Monoclinic CoB2O4 from first principles

The starting structure is Materials Project mp-1104788.

The geometry is from r2SCAN (our DFT code, 500 eV cutoff) under symmetry constraints. Values from PBEsol (our DFT code) and the machine-learned potential MACE-MPA-0 follow a separate relaxation.

Computing times, on virtual CPUs of a shared AMD EPYC server
Method | k-points | One run
r2SCAN (our DFT code) | 6×6×7 | 86 s on 2 CPUs
r2SCAN (VASP) | 6×6×7 | not given
PBEsol (our DFT code) | 6×6×7 | 88 s on 1 CPU
TM (VASP) | 6×6×7 | not given
HISS (our DFT code) | 3×3×4 | 2 min on 1 CPU
HSE06 (our DFT code) | 3×3×4 | 1.9 min on 1 CPU
MACE-MPA-0 | n/a | under 1 s on 1 CPU
PBEsol+DMFT (w2dynamics) | 8×8×8 | not given
One run is the wall time to compute the 14-atom cell from scratch, at fixed geometry with those k-points, plus any analysis of its bands, orbitals and charges, which differs between methods. DMFT's k-points and times are for primitive cells, which can have fewer atoms, and one run covers its bands and all the iterations of its loop.

r2SCAN often misses the gap of magnetic compounds like this one. Bulk CoB2O4 was computed with parallel spins. At its relaxed geometry under PBEsol, the lower of two antiparallel starts ends about 25 meV per magnetic atom lower, so the moment, gap and stability given are not the ground state's.

Monoclinic, C2/c (No. 15), with a = 9.365 Å, b = 5.505 Å, c = 4.387 Å, β = 107.5°
B 8f (0.317, 0.106, 0.128)
O 8f (0.136, 0.593, 0.031), 8f (0.353, 0.350, 0.015)
Co 4e (0, 0.126, 1/4)

Co has 6 O at 2.05 to 2.14 Å; B has 4 O at 1.43 to 1.55 Å.

Property | Method and value
Formation energy (eV/atom) | r2SCAN gives −2.148, PBEsol gives −1.957
Bulk modulus (GPa) | PBEsol gives 214, MACE-MPA-0 gives 164
Shear modulus (GPa) | PBEsol gives 121, MACE-MPA-0 gives 77

mBJ in the program VASP has no result, as it failed a test of convergence.

At 0 K, PBEsol finds no imaginary vibration at the zone centre.